Relaxed structures: InGaO3

The amount of Cd in InGaO3 was varied, by putting it in place of one In atom in cells of 40 and 20 atoms. In each cell the atoms and the lattice relaxed.

Cd substituting for In in InGaO3 (R3c), 12.5% Cd, spin-polarized, relaxed in PBEsol (VASP):
{"group": "R3", "cell": {"a": 10.549, "c": 13.81}, "sites": [["Cd", "3a", 0, 0, 0.8679], ["Ga", "3a", 0, 0, 0.1455], ["Ga", "3a", 0, 0, 0.6483], ["Ga", "9b", 0.1669, 0.8329, 0.4794], ["Ga", "9b", 0.1671, 0.8327, 0.9787], ["In", "3a", 0, 0, 0.3643], ["In", "9b", 0.1666, 0.8324, 0.6972], ["In", "9b", 0.1668, 0.8329, 0.1971], ["O", "9b", 0.0275, 0.8533, 0.5802], ["O", "9b", 0.0276, 0.3527, 0.5796], ["O", "9b", 0.0281, 0.1757, 0.0799], ["O", "9b", 0.0284, 0.6757, 0.0807], ["O", "9b", 0.1412, 0.6768, 0.5805], ["O", "9b", 0.1478, 0.4723, 0.0802], ["O", "9b", 0.1564, 0.1388, 0.2469], ["O", "9b", 0.1606, 0.0198, 0.7442]]}

Cd substituting for In in InGaO3 (R3c), 25% Cd, spin-polarized, relaxed in PBEsol (VASP):
20
Lattice="2.64 4.5726 0 2.64 -4.5726 0 -2.64 1.5242 -9.2176" pbc="T T T"
Ga 0 0 -8.938
O 1.673 -0.323 -8.022
O -0.557 1.61 -8.022
O 1.524 3.286 -8.022
Cd 2.64 1.524 -7.376
Ga 0 3.048 -6.638
O 0.96 -1.77 -5.673
O 1.053 1.716 -5.673
O 0.627 4.626 -5.673
In 0 0 -5.025
Ga 2.64 1.524 -4.335
O 1.705 -3.303 -3.41
O 1.567 0.175 -3.41
O 2.008 3.128 -3.41
In 2.64 -1.524 -2.738
Ga 0 0 -2.015
O 1.075 -1.351 -1.12
O 3.572 -0.255 -1.12
O 0.633 1.607 -1.12
In 2.64 1.524 -0.433
